Computed properties of Ca2Ag2Al (Immm)

This crystal was derived from Sr2Ag2Al (Immm) by replacing Sr by Ca.

Method
Structure relaxed by r2SCAN in a DFT program. Relaxed separately: the hybrid HSE06, PBEsol and the machine-learned potential PET-OMAD-S.

Computing times, on virtual CPUs of a shared AMD EPYC server
Method | k-points | One run
r2SCAN | 11×11×11 | 71 s on 1 CPU
PBEsol | 11×11×11 | 41 s on 1 CPU
r2SCAN+SOC | 11×11×11 | 87 s on 4 CPUs
HSE06 | 9×9×9 | 55 s on 8 CPUs
HSE12s | 9×9×9 | 57 s on 8 CPUs
PET-OMAD-S | n/a | under 1 s on 1 CPU
One run is the wall time to compute the 5-atom cell from scratch, at fixed geometry with those k-points, plus any analysis of its bands, orbitals and charges, which differs between methods.

HSE06 tends to make a metal's bands too wide and its moments too large, so a GGA is often nearer to measurement. The density of states is a broadened average over interpolated bands, and can be 20% or more from the value at the Fermi level itself.

Structure
The crystal is orthorhombic (Immm). Its primitive cell in extended XYZ format, in Å:
5
Lattice="-2.2416 2.9138 4.5828 2.2416 -2.9138 4.5828 2.2416 2.9138 -4.5828" pbc="T T T"
Al 2.242 0 0
Ca 0 0 2.771
Ca 0 0 6.395
Ag 0 1.5 0
Ag 0 4.327 0

Stability
At 0 K, r2SCAN finds no imaginary vibration at the zone centre.

Properties
Property | r2SCAN | HSE06 | PBEsol | PET-OMAD-S
Formation energy (eV/atom) | −0.337 | −0.309 | −0.338 | −0.329
Volume per atom (Å³) | 23.95 | 24.60 | 23.30 | 23.25
Bulk modulus (GPa) | n/a | 47 | 54 | 51
Density of states at E_F (states/eV per atom) | 0.41 | 0.38 | 0.47 | n/a
Shear modulus (GPa) | n/a | 23 | 24 | 21
Debye temperature from elasticity (K) | n/a | 264 | 267 | 251
Highest phonon at Γ (cm⁻¹) | 257 | 247 | 266 | 268

It has no band gap in r2SCAN. It has none in HSE06 or HSE12s either.